Computed properties of Ag2CdSnS2Se2 (Fmm2)

The starting structure is a calculated one from the Open Quantum Materials Database.

r2SCAN: meta-GGA DFT (our DFT code), gave the structure
PBEsol: plane-wave DFT (our DFT code), relaxed for itself
SevenNet-l3i5: machine-learned potential, relaxed for itself

Computing times, on virtual CPUs of a shared AMD EPYC server
Method | k-points | One run
r2SCAN (our DFT code) | 5×5×5 | 93 s on 1 CPU
r2SCAN (GPAW) | 5×5×5 | not given
PBEsol (our DFT code) | 5×5×5 | 58 s on 1 CPU
r2SCAN+D3(BJ)-ATM (our DFT code) | 5×5×5 | 46 s on 1 CPU
HSE06 (our DFT code) | 2×2×2 | 44 s on 1 CPU
HSE06 (VASP) | 2×2×2 | not given
SevenNet-l3i5 | n/a | under 1 s on 1 CPU
One run is the wall time to compute the 8-atom cell from scratch, at fixed geometry with those k-points, plus any analysis of its bands, orbitals and charges, which differs between methods. Semilocal runs correct the energies, forces and stresses of HSE06 (our DFT code) and HSE06 (VASP) for a coarse k-mesh, and a single run's time leaves them out.

The formation energy's elemental references include the S8 molecule.

Property | r2SCAN | PBEsol | SevenNet-l3i5
Formation energy (eV/atom) | −0.440 | −0.321 | −0.351
Bulk modulus (GPa) | n/a | 57 | 46
Shear modulus (GPa) | n/a | 15 | 13

At 0 K, PBEsol finds no imaginary vibration at the zone centre.

data_Ag2CdSnS2Se2
_symmetry_space_group_name_H-M 'Fmm2'
_symmetry_Int_Tables_number 42
_cell_length_a 8.201
_cell_length_b 8.413
_cell_length_c 12.165
_cell_angle_alpha 90
_cell_angle_beta 90
_cell_angle_gamma 90
loop_
_atom_site_label
_atom_site_fract_x
_atom_site_fract_y
_atom_site_fract_z
S1 0.2627 0 0.116
Se1 0 0.2562 0.361
Ag1 0.25 0.25 0.0007
Cd1 0 0 0.2321
Sn1 0 0 0.737

Cd has 2 S at 2.58 and 2 Se at 2.67 Å; Ag has 2 S at 2.53 and 2 Se at 2.66 Å; Sn has 2 S at 2.44 and 2 Se at 2.55 Å.